Relaxed structures: Ge5SiN8

A uniaxial stress strained Ge5SiN8 along [010]. Positive strain is tensile. Indices refer to the conventional cell of the ordered crystal (Pm). On the hexagonal axes of the simpler crystal in which Si and Ge aren't told apart, [010] is of the type <0001>. The atoms and the rest of the lattice relaxed, so that the only stress is the imposed one.

Ge5SiN8 (Pm), +0.75% uniaxial strain along [010], relaxed in PBE (VASP):
{"group": "Pm", "cell": {"a": 8.021, "b": 3.101, "c": 8.038, "beta": 119.89}, "sites": [["Ge", "1a", 0.1719, 0, 0.763], ["Ge", "1a", 0.592, 0, 0.8271], ["Ge", "1b", 0.4015, 0.5, 0.1745], ["Ge", "1b", 0.7656, 0.5, 0.5937], ["Ge", "1b", 0.8341, 0.5, 0.2363], ["N", "1a", 0.3253, 0, 0.0287], ["N", "1a", 0.3301, 0, 0.6568], ["N", "1a", 0.7006, 0, 0.6714], ["N", "1a", 0.983, 0, 0.3021], ["N", "1b", 0.0287, 0.5, 0.6932], ["N", "1b", 0.2985, 0.5, 0.3405], ["N", "1b", 0.6666, 0.5, 0.3323], ["N", "1b", 0.6673, 0.5, 0.9721], ["Si", "1a", 0.2347, 0, 0.4083]]}

Ge5SiN8 (Pm), +1.5% uniaxial strain along [010], relaxed in PBE (VASP):
{"group": "Pm", "cell": {"a": 8.008, "b": 3.125, "c": 8.026, "beta": 119.88}, "sites": [["Ge", "1a", 0.1718, 0, 0.7634], ["Ge", "1a", 0.5925, 0, 0.8271], ["Ge", "1b", 0.4011, 0.5, 0.1744], ["Ge", "1b", 0.7658, 0.5, 0.594], ["Ge", "1b", 0.8342, 0.5, 0.2359], ["N", "1a", 0.3253, 0, 0.0295], ["N", "1a", 0.3301, 0, 0.6569], ["N", "1a", 0.7012, 0, 0.6713], ["N", "1a", 0.9823, 0, 0.3013], ["N", "1b", 0.0295, 0.5, 0.6942], ["N", "1b", 0.2978, 0.5, 0.3405], ["N", "1b", 0.6666, 0.5, 0.3322], ["N", "1b", 0.6675, 0.5, 0.9713], ["Si", "1a", 0.2344, 0, 0.4081]]}

Ge5SiN8 (Pm), +2.25% uniaxial strain along [010], relaxed in PBE (VASP):
{"group": "Pm", "cell": {"a": 7.996, "b": 3.148, "c": 8.015, "beta": 119.87}, "sites": [["Ge", "1a", 0.1717, 0, 0.7638], ["Ge", "1a", 0.5929, 0, 0.8271], ["Ge", "1b", 0.4006, 0.5, 0.1744], ["Ge", "1b", 0.7661, 0.5, 0.5943], ["Ge", "1b", 0.8342, 0.5, 0.2354], ["N", "1a", 0.3254, 0, 0.0302], ["N", "1a", 0.3301, 0, 0.6569], ["N", "1a", 0.7019, 0, 0.6711], ["N", "1a", 0.9816, 0, 0.3005], ["N", "1b", 0.0302, 0.5, 0.6951], ["N", "1b", 0.2971, 0.5, 0.3406], ["N", "1b", 0.6666, 0.5, 0.3322], ["N", "1b", 0.6676, 0.5, 0.9704], ["Si", "1a", 0.234, 0, 0.4078]]}

Ge5SiN8 (Pm), +2.25% uniaxial strain along [010], other dimensions held, relaxed in PBE (VASP):
{"group": "Pm", "cell": {"a": 8.034, "b": 3.148, "c": 8.049, "beta": 119.89}, "sites": [["Ge", "1a", 0.1725, 0, 0.7645], ["Ge", "1a", 0.5926, 0, 0.8262], ["Ge", "1b", 0.4009, 0.5, 0.1752], ["Ge", "1b", 0.7669, 0.5, 0.5943], ["Ge", "1b", 0.8334, 0.5, 0.2348], ["N", "1a", 0.3259, 0, 0.0306], ["N", "1a", 0.3299, 0, 0.6568], ["N", "1a", 0.7019, 0, 0.6708], ["N", "1a", 0.9812, 0, 0.3007], ["N", "1b", 0.0307, 0.5, 0.6956], ["N", "1b", 0.2965, 0.5, 0.3404], ["N", "1b", 0.6667, 0.5, 0.3323], ["N", "1b", 0.6675, 0.5, 0.97], ["Si", "1a", 0.2332, 0, 0.4078]]}
